Relaxed structures: CsCu2Br3

In CsCu2Br3, every Br atom was replaced by Cl or I. Each began in the structure of CsCu2Br3, and the atoms and the lattice relaxed within its symmetry.

CsCu2Br3 (Cmcm), relaxed in PBEsol (VASP):
{"group": "Cmcm", "cell": {"a": 10.383, "b": 12.754, "c": 5.241}, "sites": [["Br", "4c", 0, 0.1057, 0.25], ["Br", "8g", 0.2189, 0.374, 0.25], ["Cs", "4c", 0, 0.306, 0.75], ["Cu", "8e", 0.1654, 0, 0]]}

CsCu2Cl3 (Cmcm), unstable to distortion according to a learned potential, relaxed in PBEsol (VASP):
{"group": "Cmcm", "cell": {"a": 9.701, "b": 12.237, "c": 5.151}, "sites": [["Cl", "4c", 0, 0.1011, 0.25], ["Cl", "8g", 0.2182, 0.3768, 0.25], ["Cs", "4c", 0, 0.3023, 0.75], ["Cu", "8e", 0.1719, 0, 0]]}

CsCu2I3 (Cmcm), relaxed in PBEsol (VASP):
{"group": "Cmcm", "cell": {"a": 11.346, "b": 13.624, "c": 5.358}, "sites": [["Cs", "4c", 0, 0.3109, 0.75], ["Cu", "8e", 0.1574, 0, 0], ["I", "4c", 0, 0.1082, 0.25], ["I", "8g", 0.2228, 0.3733, 0.25]]}

CsCu2Cl3 (Cmcm), held on the lattice of CsCu2Br3, relaxed in PBEsol (VASP) (doubtful):
{"group": "Cmcm", "cell": {"a": 10.377, "b": 12.707, "c": 5.247}, "sites": [["Cl", "4c", 0, 0.0927, 0.25], ["Cl", "8g", 0.2311, 0.3814, 0.25], ["Cs", "4c", 0, 0.2884, 0.75], ["Cu", "8e", 0.1679, 0, 0]]}
